Relaxed structures: Ti3Cu3O

In Ti3Cu3O, one Ti atom in 12 was replaced by Ag, Cd or Bi. All runs used one cell of 28 atoms, in which the atoms and the lattice relaxed.

Ag substituting for Ti in Ti3Cu3O (Fd-3m), 1 in 12, relaxed in r2SCAN:
{"group": "Imm2", "cell": {"a": 7.772, "b": 8.076, "c": 11.17}, "sites": [["Ag", "2b", 0, 0.5, 0.9665], ["Cu", "4c", 0.1642, 0.5, 0.3344], ["Cu", "4c", 0.1661, 0, 0.4161], ["Cu", "4c", 0.2465, 0, 0.6279], ["Cu", "4d", 0, 0.1731, 0.5821], ["Cu", "4d", 0, 0.2493, 0.3763], ["Cu", "4d", 0, 0.3267, 0.1706], ["O", "4c", 0.2499, 0, 0.1227], ["O", "4d", 0, 0.2261, 0.8647], ["Ti", "2a", 0, 0, 0.1885], ["Ti", "2a", 0, 0, 0.7981], ["Ti", "2b", 0, 0.5, 0.5627], ["Ti", "8e", 0.1842, 0.1845, 0.9977], ["Ti", "8e", 0.1875, 0.3162, 0.751]]}

Ag substituting for Ti in Ti3Cu3O (Fd-3m), 1 in 12, relaxed in PBEsol:
{"group": "Imm2", "cell": {"a": 7.728, "b": 8.025, "c": 11.106}, "sites": [["Ag", "2b", 0, 0.5, 0.9658], ["Cu", "4c", 0.1648, 0.5, 0.3346], ["Cu", "4c", 0.1659, 0, 0.4161], ["Cu", "4c", 0.247, 0, 0.6276], ["Cu", "4d", 0, 0.1738, 0.5827], ["Cu", "4d", 0, 0.2494, 0.3762], ["Cu", "4d", 0, 0.326, 0.1701], ["O", "4c", 0.2497, 0, 0.1228], ["O", "4d", 0, 0.2262, 0.8653], ["Ti", "2a", 0, 0, 0.1874], ["Ti", "2a", 0, 0, 0.7974], ["Ti", "2b", 0, 0.5, 0.5625], ["Ti", "8e", 0.1846, 0.1847, 0.9978], ["Ti", "8e", 0.1867, 0.3172, 0.7513]]}

Ag substituting for Ti in Ti3Cu3O (Fd-3m), 1 in 12, relaxed in HSE06:
{"group": "Imm2", "cell": {"a": 7.786, "b": 8.167, "c": 11.19}, "sites": [["Ag", "2b", 0, 0.5, 0.9662], ["Cu", "4c", 0.1634, 0.5, 0.3355], ["Cu", "4c", 0.1668, 0, 0.4157], ["Cu", "4c", 0.2451, 0, 0.6288], ["Cu", "4d", 0, 0.176, 0.5818], ["Cu", "4d", 0, 0.2481, 0.3751], ["Cu", "4d", 0, 0.3262, 0.1696], ["O", "4c", 0.2493, 0, 0.1227], ["O", "4d", 0, 0.2243, 0.8636], ["Ti", "2a", 0, 0, 0.1865], ["Ti", "2a", 0, 0, 0.7996], ["Ti", "2b", 0, 0.5, 0.5675], ["Ti", "8e", 0.1793, 0.178, 0.9976], ["Ti", "8e", 0.1834, 0.3215, 0.7511]]}

Cd substituting for Ti in Ti3Cu3O (Fd-3m), 1 in 12, relaxed in r2SCAN:
{"group": "Imm2", "cell": {"a": 7.769, "b": 8.123, "c": 11.178}, "sites": [["Cd", "2b", 0, 0.5, 0.9644], ["Cu", "4c", 0.1627, 0.5, 0.3338], ["Cu", "4c", 0.1662, 0, 0.4161], ["Cu", "4c", 0.2454, 0, 0.6286], ["Cu", "4d", 0, 0.174, 0.5818], ["Cu", "4d", 0, 0.2489, 0.376], ["Cu", "4d", 0, 0.3243, 0.1697], ["O", "4c", 0.25, 0.5, 0.6243], ["O", "4d", 0, 0.2259, 0.8655], ["Ti", "2a", 0, 0, 0.1907], ["Ti", "2a", 0, 0, 0.7985], ["Ti", "2b", 0, 0.5, 0.5637], ["Ti", "8e", 0.1852, 0.18, 0.9973], ["Ti", "8e", 0.1879, 0.3145, 0.7504]]}

Cd substituting for Ti in Ti3Cu3O (Fd-3m), 1 in 12, relaxed in PBEsol:
{"group": "Imm2", "cell": {"a": 7.721, "b": 8.074, "c": 11.115}, "sites": [["Cd", "2b", 0, 0.5, 0.9645], ["Cu", "4c", 0.1632, 0.5, 0.334], ["Cu", "4c", 0.1661, 0, 0.416], ["Cu", "4c", 0.2457, 0, 0.6285], ["Cu", "4d", 0, 0.1748, 0.5823], ["Cu", "4d", 0, 0.249, 0.376], ["Cu", "4d", 0, 0.3236, 0.1694], ["O", "4c", 0.2499, 0, 0.1245], ["O", "4d", 0, 0.226, 0.8658], ["Ti", "2a", 0, 0, 0.1895], ["Ti", "2a", 0, 0, 0.798], ["Ti", "2b", 0, 0.5, 0.5635], ["Ti", "8e", 0.1853, 0.1799, 0.9973], ["Ti", "8e", 0.1871, 0.3155, 0.7506]]}

Cd substituting for Ti in Ti3Cu3O (Fd-3m), 1 in 12, relaxed in HSE06:
{"group": "Imm2", "cell": {"a": 7.749, "b": 8.246, "c": 11.21}, "sites": [["Cd", "2b", 0, 0.5, 0.9631], ["Cu", "4c", 0.1623, 0.5, 0.3345], ["Cu", "4c", 0.1653, 0, 0.4154], ["Cu", "4c", 0.2452, 0, 0.629], ["Cu", "4d", 0, 0.1774, 0.5825], ["Cu", "4d", 0, 0.2488, 0.3754], ["Cu", "4d", 0, 0.3222, 0.1683], ["O", "4c", 0.2499, 0.5, 0.6237], ["O", "4d", 0, 0.2226, 0.8657], ["Ti", "2a", 0, 0, 0.1873], ["Ti", "2a", 0, 0, 0.8006], ["Ti", "2b", 0, 0.5, 0.5662], ["Ti", "8e", 0.1806, 0.1731, 0.9975], ["Ti", "8e", 0.1819, 0.323, 0.7509]]}

Bi substituting for Ti in Ti3Cu3O (Fd-3m), 1 in 12, relaxed in r2SCAN:
{"group": "Imm2", "cell": {"a": 7.734, "b": 8.242, "c": 11.289}, "sites": [["Bi", "2b", 0, 0.5, 0.9746], ["Cu", "4c", 0.1613, 0.5, 0.3363], ["Cu", "4c", 0.1639, 0, 0.4151], ["Cu", "4c", 0.2379, 0, 0.6361], ["Cu", "4d", 0, 0.1738, 0.5793], ["Cu", "4d", 0, 0.2483, 0.3769], ["Cu", "4d", 0, 0.3217, 0.1748], ["O", "4c", 0.2499, 0.5, 0.6224], ["O", "4d", 0, 0.2184, 0.8571], ["Ti", "2a", 0, 0, 0.1934], ["Ti", "2a", 0, 0, 0.7949], ["Ti", "2b", 0, 0.5, 0.5607], ["Ti", "8e", 0.1806, 0.1787, 0.9976], ["Ti", "8e", 0.1876, 0.3153, 0.7474]]}

Bi substituting for Ti in Ti3Cu3O (Fd-3m), 1 in 12, relaxed in PBEsol:
{"group": "Imm2", "cell": {"a": 7.692, "b": 8.184, "c": 11.218}, "sites": [["Bi", "2b", 0, 0.5, 0.9732], ["Cu", "4c", 0.1619, 0.5, 0.3362], ["Cu", "4c", 0.1636, 0, 0.4153], ["Cu", "4c", 0.2385, 0, 0.6354], ["Cu", "4d", 0, 0.1748, 0.5801], ["Cu", "4d", 0, 0.2486, 0.3769], ["Cu", "4d", 0, 0.321, 0.174], ["O", "4c", 0.2498, 0, 0.1229], ["O", "4d", 0, 0.2194, 0.8585], ["Ti", "2a", 0, 0, 0.1924], ["Ti", "2a", 0, 0, 0.795], ["Ti", "2b", 0, 0.5, 0.5606], ["Ti", "8e", 0.1813, 0.1781, 0.9974], ["Ti", "8e", 0.1872, 0.3157, 0.7477]]}

Bi substituting for Ti in Ti3Cu3O (Fd-3m), 1 in 12, relaxed in HSE06:
{"group": "Imm2", "cell": {"a": 7.76, "b": 8.333, "c": 11.28}, "sites": [["Bi", "2b", 0, 0.5, 0.9732], ["Cu", "4c", 0.1605, 0.5, 0.3366], ["Cu", "4c", 0.1633, 0, 0.4153], ["Cu", "4c", 0.238, 0, 0.636], ["Cu", "4d", 0, 0.1772, 0.5796], ["Cu", "4d", 0, 0.2479, 0.3751], ["Cu", "4d", 0, 0.3195, 0.1714], ["O", "4c", 0.25, 0, 0.1215], ["O", "4d", 0, 0.2145, 0.8585], ["Ti", "2a", 0, 0, 0.1906], ["Ti", "2a", 0, 0, 0.7963], ["Ti", "2b", 0, 0.5, 0.5631], ["Ti", "8e", 0.1763, 0.1723, 0.9975], ["Ti", "8e", 0.1794, 0.3266, 0.7496]]}
